Relaxed structures: Mg7Sn

Films of Mg7Sn with (100) faces were cut to different thicknesses. Each has the bulk's composition, and bare surfaces. The in-plane lattice was held at the bulk's, and all atoms relaxed.

Mg7Sn (I4/mmm), relaxed in PBEsol:
{"group": "I4/mmm", "cell": {"a": 4.467, "c": 17.974}, "sites": [["Mg", "2a", 0, 0, 0], ["Mg", "4e", 0, 0, 0.248], ["Mg", "8g", 0, 0.5, 0.1241], ["Sn", "2b", 0, 0, 0.5]]}

The (100) surface of Mg7Sn (I4/mmm), 4.5 Å film, relaxed in r2SCAN:
16
Lattice="18.0291 0 0 0 4.469 0 0 0 15.2334" pbc="T T F"
Mg 9.015 2.234 6.153
Mg 6.766 0 6.371
Mg 11.263 0 6.371
Mg 4.506 2.234 6.574
Mg 13.523 2.234 6.574
Mg 1.998 0 6.664
Mg 16.031 0 6.664
Sn 0 2.234 6.827
Sn 9.015 0 8.406
Mg 7.017 2.234 8.569
Mg 11.012 2.234 8.569
Mg 4.508 0 8.66
Mg 13.521 0 8.66
Mg 2.248 2.234 8.862
Mg 15.781 2.234 8.862
Mg 0 0 9.08

The (100) surface of Mg7Sn (I4/mmm), 4.5 Å film, relaxed in PBEsol:
16
Lattice="17.9738 0 0 0 4.467 0 0 0 15.2334" pbc="T T F"
Mg 8.987 2.233 6.083
Mg 6.735 0 6.305
Mg 11.239 0 6.305
Mg 4.464 2.233 6.548
Mg 13.51 2.233 6.548
Mg 1.983 0 6.681
Mg 15.99 0 6.681
Sn 0 2.233 6.889
Sn 8.987 0 8.345
Mg 7.003 2.233 8.553
Mg 10.97 2.233 8.553
Mg 4.523 0 8.685
Mg 13.451 0 8.685
Mg 2.252 2.233 8.928
Mg 15.722 2.233 8.928
Mg 0 0 9.151

The (100) surface of Mg7Sn (I4/mmm), 6.7 Å film, relaxed in r2SCAN:
24
Lattice="18.0291 0 0 0 4.469 0 0 0 17.4669" pbc="T T F"
Mg 2.004 0 6.39
Mg 16.025 0 6.39
Sn 0 2.234 6.386
Mg 4.337 2.234 6.6
Mg 13.692 2.234 6.6
Mg 6.63 0 6.671
Mg 11.399 0 6.671
Mg 9.015 2.234 6.673
Mg 0 0 8.733
Mg 4.221 0 8.733
Sn 9.015 0 8.733
Mg 13.808 0 8.733
Mg 2.028 2.234 8.733
Mg 6.599 2.234 8.733
Mg 11.43 2.234 8.733
Mg 16.001 2.234 8.733
Mg 6.63 0 10.796
Mg 11.399 0 10.796
Mg 9.015 2.234 10.794
Mg 4.337 2.234 10.867
Mg 13.692 2.234 10.867
Mg 2.004 0 11.077
Mg 16.025 0 11.077
Sn 0 2.234 11.081

The (100) surface of Mg7Sn (I4/mmm), 6.7 Å film, relaxed in PBEsol:
24
Lattice="17.9738 0 0 0 4.467 0 0 0 17.4669" pbc="T T F"
Mg 2.024 0 6.389
Mg 15.949 0 6.389
Sn 0 2.233 6.401
Mg 4.333 2.233 6.585
Mg 13.641 2.233 6.585
Mg 6.614 0 6.655
Mg 11.36 0 6.655
Mg 8.987 2.233 6.674
Mg 0 0 8.733
Mg 4.225 0 8.733
Sn 8.987 0 8.733
Mg 13.749 0 8.733
Mg 2.046 2.233 8.733
Mg 6.582 2.233 8.733
Mg 11.392 2.233 8.733
Mg 15.928 2.233 8.733
Mg 6.614 0 10.812
Mg 11.36 0 10.812
Mg 8.987 2.233 10.793
Mg 4.333 2.233 10.882
Mg 13.641 2.233 10.882
Mg 2.024 0 11.078
Mg 15.949 0 11.078
Sn 0 2.233 11.066

The (100) surface of Mg7Sn (I4/mmm), 8.9 Å film, relaxed in r2SCAN:
32
Lattice="18.0291 0 0 0 4.469 0 0 0 19.7003" pbc="T T F"
Mg 9.015 2.234 6.371
Mg 2.022 0 6.535
Mg 6.721 0 6.46
Mg 11.308 0 6.46
Mg 16.007 0 6.535
Mg 4.442 2.234 6.551
Mg 13.587 2.234 6.551
Sn 0 2.234 6.683
Sn 9.015 0 8.549
Mg 6.77 2.234 8.648
Mg 11.259 2.234 8.648
Mg 4.421 0 8.734
Mg 13.608 0 8.734
Mg 2.194 2.234 8.816
Mg 15.836 2.234 8.816
Mg 0 0 8.871
Mg 9.015 2.234 10.829
Mg 6.821 0 10.885
Mg 11.208 0 10.885
Mg 4.594 2.234 10.967
Mg 13.435 2.234 10.967
Mg 2.245 0 11.052
Mg 15.784 0 11.052
Sn 0 2.234 11.152
Sn 9.015 0 13.017
Mg 4.573 0 13.149
Mg 13.456 0 13.149
Mg 2.293 2.234 13.24
Mg 6.992 2.234 13.165
Mg 11.037 2.234 13.165
Mg 15.736 2.234 13.24
Mg 0 0 13.329

The (100) surface of Mg7Sn (I4/mmm), 8.9 Å film, relaxed in PBEsol:
32
Lattice="17.9738 0 0 0 4.467 0 0 0 19.7003" pbc="T T F"
Mg 8.987 2.233 6.402
Mg 2.023 0 6.525
Mg 6.695 0 6.474
Mg 11.279 0 6.474
Mg 15.951 0 6.525
Mg 4.415 2.233 6.543
Mg 13.559 2.233 6.543
Sn 0 2.233 6.715
Sn 8.987 0 8.568
Mg 4.409 0 8.733
Mg 13.565 0 8.733
Mg 6.738 2.233 8.656
Mg 11.235 2.233 8.656
Mg 2.197 2.233 8.821
Mg 15.777 2.233 8.821
Mg 0 0 8.88
Mg 8.987 2.233 10.82
Mg 6.79 0 10.879
Mg 11.184 0 10.879
Mg 2.249 0 11.044
Mg 15.725 0 11.044
Mg 4.578 2.233 10.967
Mg 13.396 2.233 10.967
Sn 0 2.233 11.132
Sn 8.987 0 12.986
Mg 4.572 0 13.157
Mg 13.401 0 13.157
Mg 2.292 2.233 13.227
Mg 6.964 2.233 13.175
Mg 11.01 2.233 13.175
Mg 15.682 2.233 13.227
Mg 0 0 13.298

The (100) surface of Mg7Sn (I4/mmm), 11.2 Å film, relaxed in r2SCAN:
40
Lattice="18.0291 0 0 0 4.469 0 0 0 21.9338" pbc="T T F"
Mg 2.072 0 6.405
Mg 15.958 0 6.405
Mg 6.779 0 6.517
Mg 11.25 0 6.517
Sn 0 2.234 6.499
Mg 4.5 2.234 6.507
Mg 9.015 2.234 6.452
Mg 13.529 2.234 6.507
Mg 0 0 8.705
Mg 4.401 0 8.694
Mg 13.628 0 8.694
Mg 2.166 2.234 8.69
Mg 6.754 2.234 8.721
Mg 11.275 2.234 8.721
Mg 15.863 2.234 8.69
Sn 9.015 0 8.754
Mg 2.198 0 10.967
Mg 6.748 0 10.967
Mg 11.281 0 10.967
Mg 15.831 0 10.967
Sn 0 2.234 10.967
Mg 4.497 2.234 10.967
Mg 9.015 2.234 10.967
Mg 13.532 2.234 10.967
Mg 0 0 13.229
Mg 4.401 0 13.24
Sn 9.015 0 13.18
Mg 13.628 0 13.24
Mg 2.166 2.234 13.244
Mg 6.754 2.234 13.213
Mg 11.275 2.234 13.213
Mg 15.863 2.234 13.244
Mg 6.779 0 15.417
Mg 11.25 0 15.417
Sn 0 2.234 15.435
Mg 4.5 2.234 15.427
Mg 13.529 2.234 15.427
Mg 2.072 0 15.528
Mg 15.958 0 15.528
Mg 9.015 2.234 15.482

The (100) surface of Mg7Sn (I4/mmm), 11.2 Å film, relaxed in PBEsol:
40
Lattice="17.9738 0 0 0 4.467 0 0 0 21.9338" pbc="T T F"
Mg 2.107 0 6.44
Mg 15.867 0 6.44
Mg 8.987 2.233 6.428
Mg 6.767 0 6.501
Mg 11.207 0 6.501
Mg 4.493 2.233 6.502
Mg 13.481 2.233 6.502
Sn 0 2.233 6.583
Mg 0 0 8.747
Mg 4.425 0 8.699
Mg 13.549 0 8.699
Mg 2.208 2.233 8.721
Mg 6.75 2.233 8.713
Mg 11.223 2.233 8.713
Mg 15.766 2.233 8.721
Sn 8.987 0 8.755
Mg 2.235 0 10.967
Mg 6.745 0 10.967
Mg 11.229 0 10.967
Mg 15.739 0 10.967
Sn 0 2.233 10.967
Mg 4.518 2.233 10.967
Mg 8.987 2.233 10.967
Mg 13.456 2.233 10.967
Mg 0 0 13.187
Mg 4.425 0 13.234
Sn 8.987 0 13.179
Mg 13.549 0 13.234
Mg 2.208 2.233 13.213
Mg 6.75 2.233 13.22
Mg 11.223 2.233 13.22
Mg 15.766 2.233 13.213
Mg 6.767 0 15.433
Mg 11.207 0 15.433
Sn 0 2.233 15.351
Mg 4.493 2.233 15.431
Mg 13.481 2.233 15.431
Mg 2.107 0 15.494
Mg 15.867 0 15.494
Mg 8.987 2.233 15.506
